Ca2Au3Bi (P6/mmm)

The starting structure is a calculated one from the Alexandria database (agm005668151).

We optimised the atoms and lattice with plane-wave r2SCAN in our DFT code, keeping the symmetry. For comparison we relaxed it with PBEsol (our DFT code) and the machine-learned potential PET-OMAD-S.

Computing times, on virtual CPUs of a shared AMD EPYC server
Method | k-points | One run
r2SCAN (our DFT code) | 4×4×9 | 74 s on 1 CPU
r2SCAN (VASP) | 4×4×9 | not given
PBEsol (our DFT code) | 4×4×9 | 36 s on 1 CPU
mBEEF (VASP) | 4×4×9 | not given
r2SCAN+rVV10 (VASP) | 4×4×9 | not given
HSE06 (our DFT code) | 4×4×9 | 41 s on 8 CPUs
PET-OMAD-S | n/a | under 1 s on 1 CPU
One run is the wall time to compute the 12-atom cell from scratch, at fixed geometry with those k-points, plus any analysis of its bands, orbitals and charges, which differs between methods.

The density of states is a broadened average over interpolated bands, and can be 20% or more from the value at the Fermi level itself.

The crystal is hexagonal (P6/mmm). Its primitive cell in JSON:
{"lattice_angstrom": [[9.6639, 0.0, 0.0], [-4.8319, 8.3692, 0.0], [0.0, 0.0, 3.5813]], "species": ["Ca", "Ca", "Ca", "Ca", "Au", "Au", "Au", "Au", "Au", "Au", "Bi", "Bi"], "fractional": [[0.0, 0.0, 0.0], [0.5, 0.0, 0.0], [0.5, 0.5, 0.0], [0.0, 0.5, 0.0], [0.1624, 0.3248, 0.5], [0.8376, 0.6752, 0.5], [0.8376, 0.1624, 0.5], [0.1624, 0.8376, 0.5], [0.6752, 0.8376, 0.5], [0.3248, 0.1624, 0.5], [0.3333, 0.6667, 0.5], [0.6667, 0.3333, 0.5]]}

Property | Method and value
Formation energy (eV/atom) | r2SCAN gives −0.697, PBEsol gives −0.628, PET-OMAD-S gives −0.618
Bulk modulus (GPa) | PBEsol gives 51, PET-OMAD-S gives 60
Density of states within 0.4 eV of E_F (states/eV per atom) | r2SCAN gives 0.35, PBEsol gives 0.37

With 5×5×12 k-points in place of 4×4×9, r2SCAN gives a density of states within 0.4 eV of E_F of 0.40 states/eV per atom.

At 0 K, PBEsol finds no imaginary vibration at the zone centre, though PET-OMAD-S finds it unstable, with imaginary vibration in a supercell of 48 atoms (down to 42i cm⁻¹).